Computed properties of SrCoNO2 (P4/mmm)

The starting structure is that of SrCoO3 (Pm-3m), with 1/3 of the O replaced by N in one ordered arrangement.

Method
We optimised the atoms and lattice with plane-wave PBEsol in VASP, keeping the symmetry. For comparison we relaxed it with the machine-learned potential PET-OMat-S.

Computing times, on virtual CPUs of a shared server
Method | k-points | One run
PBEsol (VASP) | 10×10×11 | 5.8 min on 2 CPUs
PET-OMat-S | n/a | under 1 s on 1 CPU
One run is the wall time to compute the 5-atom cell from scratch, at fixed geometry with those k-points, plus any analysis of its bands, orbitals and charges, which differs between methods.

A machine-learned potential finds that this structure, once disturbed, distorts and gains at least 6 meV per atom. The density of states is a broadened average over interpolated bands, and can be 20% or more from the value at the Fermi level itself. The spins were started parallel, and another order may lie lower. The k-mesh alone can make changes of about 3% in the density of states, so its trend here is hardly resolved.

Structure
The crystal is tetragonal (P4/mmm). Its primitive cell in JSON:
{"lattice_angstrom": [[2.8252, 0.0, 2.8252], [2.8252, 0.0, -2.8252], [0.0, 3.4335, 0.0]], "species": ["N", "O", "O", "Co", "Sr"], "fractional": [[0.0, 0.0, 0.5], [0.0, 0.5, 0.0], [0.5, 0.0, 0.0], [0.0, 0.0, 0.0], [0.5, 0.5, 0.5]]}

Properties
Property | Method and value
Formation energy (eV/atom) | PBEsol gives −1.120
Spin moment per atom (μB) | PBEsol gives 0.08
Volume per atom (Å³) | PBEsol gives 10.96, PET-OMat-S gives 11.66
Bulk modulus (GPa) | PET-OMat-S gives 110
Density of states at E_F (states/eV per atom) | PBEsol gives 0.74

It has no band gap in PBEsol, and the states at the Fermi level are mainly Co d and O p.

Stability
At 0 K, PET-OMat-S finds it unstable, with imaginary vibration at the zone centre (down to 130i cm⁻¹).